Crystal record: Ag3Co3Sn2 (Pm)

This crystal was derived from Ag3Cu3Sn2 (Pm; itself made from Ag3Sn by substitution) by replacing Cu by Co.

PBEsol: plane-wave DFT (VASP), gave the structure
PET-OMat-S: machine-learned potential, relaxed for itself

Computing times, on virtual CPUs of a shared server
Method | k-points | One run
PBEsol (VASP) | 7×8×7 | 4 min on 8 CPUs
PET-OMat-S | n/a | under 1 s on 1 CPU
One run is the wall time to compute the 8-atom cell from scratch, at fixed geometry with those k-points, plus any analysis of its bands, orbitals and charges, which differs between methods.

The density of states is a broadened average over interpolated bands, and can be 20% or more from the value at the Fermi level itself. The spins were started parallel, and another order may lie lower.

The crystal is monoclinic (Pm). Its primitive cell in extended XYZ format, in Å:
8
Lattice="0 5.0672 0.0328 -4.3975 0 0 0 0.1899 5.4494" pbc="T T T"
Co -2.199 1.861 5.457
Co 0 3.424 2.746
Co 0 0.92 1.353
Ag 0 0.905 4.093
Ag -2.199 4.344 4.12
Ag -2.199 4.462 1.399
Sn 0 3.216 0.129
Sn -2.199 1.898 2.633

Property | Method and value
Formation energy (eV/atom) | PBEsol gives 0.214, PET-OMat-S gives 0.245
Spin moment per atom (μB) | PBEsol gives 0.41
Volume per atom (Å³) | PBEsol gives 15.18, PET-OMat-S gives 16.19
Density of states at E_F (states/eV per atom) | PBEsol gives 1.00

It has no band gap in PBEsol, and the states at the Fermi level are mainly Co d.

At 0 K, PET-OMat-S finds almost no stiffness against one strain. In PBEsol it is unstable against its elements.